Computed properties of Zr4S3Se4Te (Cm)

This crystal was built from Mo4S3Se4Te (Cm; itself made from MoS2 by substitution) by replacing Mo by Zr.

The geometry is from r2SCAN+D3(BJ) (VASP, 450 eV cutoff) under symmetry constraints. Values from PBE+D3(BJ) (VASP) follow a separate relaxation.

Computing times, on virtual CPUs of a shared server
Method | k-points | One run
r2SCAN+D3(BJ) (VASP) | 10×6×10 | 3.4 min on 16 CPUs
PBE+D3(BJ) (VASP) | 10×6×10 | 2.7 min on 12 CPUs
One run is the wall time to compute the 12-atom cell from scratch, at fixed geometry with those k-points, plus any analysis of its bands, orbitals and charges, which differs between methods.

The density of states is a broadened average over interpolated bands, and can be 20% or more from the value at the Fermi level itself. Spin-orbit coupling is left out of the properties listed below, though the crystal holds Te. The formation energy's elemental references include the S8 molecule.

Band gap (eV): r2SCAN+D3(BJ) gives 0.22, PBE+D3(BJ) gives 0.00
Formation energy (eV/atom): PBE+D3(BJ) gives −1.246
Volume per atom (Å³): r2SCAN+D3(BJ) gives 25.20, PBE+D3(BJ) gives 24.02
Density of states within 0.4 eV of E_F (states/eV per atom): PBE+D3(BJ) gives 0.38

data_Zr4S3Se4Te
_symmetry_space_group_name_H-M 'Cm'
_symmetry_Int_Tables_number 8
_cell_length_a 26.696
_cell_length_b 3.67
_cell_length_c 6.354
_cell_angle_alpha 90
_cell_angle_beta 103.71
_cell_angle_gamma 90
loop_
_atom_site_label
_atom_site_fract_x
_atom_site_fract_y
_atom_site_fract_z
S1 0.31 0 0.9752
S2 0.69 0 0.0205
S3 0.8117 0 0.4828
Se1 0.1947 0 0.5299
Se2 0.4335 0 0.1049
Se3 0.5652 0 0.8967
Se4 0.9354 0 0.6008
Zr1 0.3711 0 0.7059
Zr2 0.1313 0 0.8033
Zr3 0.8652 0 0.2001
Zr4 0.6342 0 0.2927
Te1 0.0575 0 0.3872